Relaxed structures: ZrTiSi2

Superlattices of ZrTiSi2 and ZrHfSi2 were built with (100) interfaces. Each has n planes of Ti and then n of Hf, and n was varied. Indices refer to the conventional cell of the ordered crystal (Pmn21). Each stands free: its atoms and lattice relaxed, so the two kinds of layer share one in-plane lattice. The two pure crystals are given unstrained, in the same structure.

Zr2HfTiSi4 (Pm), 1 + 1 superlattice, relaxed in r2SCAN (VASP):
{"group": "Pm", "cell": {"a": 5.223, "b": 3.748, "c": 6.86, "beta": 90.44}, "sites": [["Hf", "1a", 0.6274, 0, 0.9261], ["Si", "1a", 0.139, 0, 0.8048], ["Si", "1a", 0.3552, 0, 0.2816], ["Si", "1b", 0.6385, 0.5, 0.2022], ["Si", "1b", 0.8662, 0.5, 0.7132], ["Ti", "1b", 0.125, 0.5, 0.0732], ["Zr", "1a", 0.8738, 0, 0.4246], ["Zr", "1b", 0.3748, 0.5, 0.5744]]}

Zr2HfTiSi4 (Pm), 1 + 1 superlattice, relaxed in PBEsol (GPAW):
{"group": "Pm", "cell": {"a": 5.196, "b": 3.735, "c": 6.81, "beta": 90.51}, "sites": [["Hf", "1a", 0.6283, 0, 0.9259], ["Si", "1a", 0.1406, 0, 0.8045], ["Si", "1a", 0.3532, 0, 0.2821], ["Si", "1b", 0.6404, 0.5, 0.203], ["Si", "1b", 0.865, 0.5, 0.7119], ["Ti", "1b", 0.125, 0.5, 0.0734], ["Zr", "1a", 0.8734, 0, 0.425], ["Zr", "1b", 0.3741, 0.5, 0.5742]]}

Zr2HfTiSi4 (P21), 2 + 2 superlattice, relaxed in PBEsol (GPAW):
{"group": "P2_1", "cell": {"a": 6.811, "b": 5.195, "c": 7.47, "beta": 90.01}, "sites": [["Hf", "2a", 0.0753, 0.124, 0.1245], ["Si", "2a", 0.1959, 0.6458, 0.6219], ["Si", "2a", 0.2023, 0.6362, 0.1278], ["Si", "2a", 0.2831, 0.3599, 0.3799], ["Si", "2a", 0.287, 0.3584, 0.87], ["Ti", "2a", 0.0724, 0.1285, 0.6255], ["Zr", "2a", 0.4245, 0.8754, 0.3767], ["Zr", "2a", 0.4261, 0.8719, 0.8732]]}

ZrHfSi2 (Pmn21), relaxed in r2SCAN (VASP):
{"group": "Pmn2_1", "cell": {"a": 3.782, "b": 6.934, "c": 5.268}, "sites": [["Hf", "2a", 0, 0.0739, 0.3745], ["Si", "2a", 0, 0.2047, 0.8619], ["Si", "2a", 0, 0.71, 0.6381], ["Zr", "2a", 0, 0.5747, 0.1255]]}
